Cubic Fe8Co3Si5 from first principles

The starting structure is that of Fe11Si5 (Pm-3m), with the Fe on one of its sites replaced by Co.

VASP relaxed the atoms and the lattice in PBE, with PBE PAW potentials (Si, Fe_pv, Co), a 520 eV cutoff, Gaussian smearing of 0.1 eV and 5×5×5 k-points along the computed cell's own vectors. The spins are collinear and spin–orbit coupling is left out, so no moment has an orbital part. An atom's moment is the part within a sphere round it, so the atoms' moments needn't add up to the cell's. In a test, such moments on V to Ni lay typically 0.2 to 0.4 μB from measured ordered moments.

Computing times, on virtual CPUs of a shared server
Method | k-points | Work | Runs | Total CPU time
PBE (VASP) | 5×5×5 | 1 cell of 16 atoms, relaxed | 5 | 47 min
A total includes any relaxation, mostly from another method's geometry, and further runs for band edges, spin states, other properties or references, whose cells and meshes can differ.

The PBE formation energy is against the pure elements, each relaxed by the same method, and has no fitted corrections. In a test on known compounds, such values lay typically 0.05 eV per atom from measured enthalpies, and over 0.18 in one case of ten. It doesn't show whether the crystal is stable against other compounds.

The crystal is cubic (Pm-3m). Its 16-atom cell in JSON:
{"lattice_angstrom": [[5.5584, 0.0, 0.0], [0.0, 5.5584, 0.0], [0.0, 0.0, 5.5584]], "species": ["Si", "Si", "Si", "Si", "Si", "Fe", "Fe", "Fe", "Fe", "Fe", "Fe", "Fe", "Fe", "Co", "Co", "Co"], "fractional": [[0.5, 0.5, 0.5], [0.0, 0.5, 0.5], [0.5, 0.0, 0.5], [0.5, 0.5, 0.0], [0.0, 0.0, 0.0], [0.2527, 0.7473, 0.7473], [0.7473, 0.2527, 0.7473], [0.7473, 0.7473, 0.7473], [0.7473, 0.7473, 0.2527], [0.7473, 0.2527, 0.2527], [0.2527, 0.2527, 0.7473], [0.2527, 0.7473, 0.2527], [0.2527, 0.2527, 0.2527], [0.5, 0.0, 0.0], [0.0, 0.0, 0.5], [0.0, 0.5, 0.0]]}

Spin moments in μB, in the same order of atoms:
PBE: −0.06 −0.03 −0.03 −0.03 −0.03 0.97 0.97 0.97 0.97 0.97 0.97 0.97 0.97 1.74 1.74 1.74

Property | Method and value
Net spin moment of the 16-atom cell | PBE gives 12.44 μB
Formation energy | PBE gives −0.270 eV/atom
Volume | PBE gives 10.73 Å³ per atom

In PBE the state given has parallel spins, and no gap or one of under 0.1 eV. Its spins started with sizes of 3 μB on Fe and 2.5 μB on Co. The crystal was first relaxed from a start with parallel spins, and two other patterns of signs were then tried at that geometry. Both ended with much the same moments as the first. An order that wasn't tried may lie lower. The relaxation kept the symmetry of the atoms and their starting spins. Any distortions of under 0.02 Å were then averaged out.